Trigonal Ga4NAsSb2 from first principles

The starting structure is that of GaAs (F-43m), with 1/2 of the As replaced by Sb and 1/4 of the As replaced by N in one ordered arrangement.

Method
We optimised the atoms and lattice with plane-wave LDA in VASP, keeping the symmetry. For comparison we relaxed it with the machine-learned potential MACE-MPA-0.

Computing times, on virtual CPUs of a shared server
Method | k-points | One run
LDA (VASP) | 11×11×11 | 3.3 min on 4 CPUs
r2SCAN (VASP) | 11×11×11 | 5.7 min on 8 CPUs
MACE-MPA-0 | n/a | under 1 s on 1 CPU
One run is the wall time to compute the 8-atom cell from scratch, at fixed geometry with those k-points, plus any analysis of its bands, orbitals and charges, which differs between methods.

A machine-learned potential finds that this structure, once disturbed, distorts and gains at least 114 meV per atom. The density of states is a broadened average over interpolated bands, and can be 20% or more from the value at the Fermi level itself.

Structure
The crystal is trigonal (R3m). Its primitive cell in extended XYZ format, in Å:
8
Lattice="1.9678 3.4083 0 -1.9678 3.4083 0 0 -2.2722 13.1315" pbc="T T T"
N 0 4.544 0.863
Ga 0 0 0.446
Ga 0 0 9.801
Ga 0 2.272 6.552
Ga 0 4.544 2.767
As 0 0 7.388
Sb 0 4.544 10.917
Sb 0 2.272 3.944

Properties
Property | LDA | MACE-MPA-0
Formation energy (eV/atom) | 0.015 | 0.005
Volume per atom (Å³) | 22.02 | 23.79
Density of states at E_F (states/eV per atom) | 0.20 | n/a

It has no band gap in LDA.

Stability
At 0 K, MACE-MPA-0 finds almost no stiffness against one strain.